Relaxed structures: InGa3P4

Biaxial strain was applied to InGa3P4 in the (100) plane. Positive strain is tensile. Indices refer to the conventional cell of the ordered crystal (Cm). On the cubic axes of the simpler crystal in which Ga and In aren't told apart, (100) is of the type {111}. The atoms and the rest of the lattice relaxed, so that the only stress is the imposed one.

InGa3P4 (Cm), +1.2% biaxial strain in the (100) plane, relaxed in PBEsol (VASP):
{"group": "Cm", "cell": {"a": 12.937, "b": 3.963, "c": 6.883, "beta": 100.09}, "sites": [["Ga", "2a", 0.003, 0, 0.0056], ["Ga", "2a", 0.2508, 0.5, 0.25], ["Ga", "2a", 0.4981, 0, 0.4948], ["In", "2a", 0.2502, 0, 0.7493], ["P", "2a", 0.0513, 0, 0.6837], ["P", "2a", 0.0649, 0.5, 0.1886], ["P", "2a", 0.3131, 0, 0.4221], ["P", "2a", 0.3186, 0.5, 0.9558]]}

InGa3P4 (Cm), +2.4% biaxial strain in the (100) plane, relaxed in PBEsol (VASP):
{"group": "Cm", "cell": {"a": 12.871, "b": 4.01, "c": 6.965, "beta": 100.27}, "sites": [["Ga", "2a", 0.0034, 0, 0.0057], ["Ga", "2a", 0.2513, 0.5, 0.25], ["Ga", "2a", 0.4986, 0, 0.4952], ["In", "2a", 0.2512, 0, 0.7496], ["P", "2a", 0.0508, 0, 0.6837], ["P", "2a", 0.0643, 0.5, 0.1885], ["P", "2a", 0.3125, 0, 0.4219], ["P", "2a", 0.3178, 0.5, 0.9554]]}

InGa3P4 (Cm), +3.6% biaxial strain in the (100) plane, relaxed in PBEsol (VASP):
{"group": "Cm", "cell": {"a": 12.81, "b": 4.057, "c": 7.047, "beta": 100.44}, "sites": [["Ga", "2a", 0.0038, 0, 0.0057], ["Ga", "2a", 0.2518, 0.5, 0.2499], ["Ga", "2a", 0.4991, 0, 0.4957], ["In", "2a", 0.2521, 0, 0.75], ["P", "2a", 0.0504, 0, 0.6836], ["P", "2a", 0.0638, 0.5, 0.1883], ["P", "2a", 0.3119, 0, 0.4218], ["P", "2a", 0.3171, 0.5, 0.955]]}

InGa3P4 (Cm), +3.6% biaxial strain in the (100) plane, other dimensions held, relaxed in PBEsol (VASP):
{"group": "Cm", "cell": {"a": 13.018, "b": 4.057, "c": 7.047, "beta": 100.27}, "sites": [["Ga", "2a", 0.0031, 0, 0.0055], ["Ga", "2a", 0.2513, 0.5, 0.2496], ["Ga", "2a", 0.4983, 0, 0.4953], ["In", "2a", 0.2512, 0, 0.75], ["P", "2a", 0.0512, 0, 0.6838], ["P", "2a", 0.0644, 0.5, 0.1885], ["P", "2a", 0.3125, 0, 0.4223], ["P", "2a", 0.3178, 0.5, 0.9551]]}
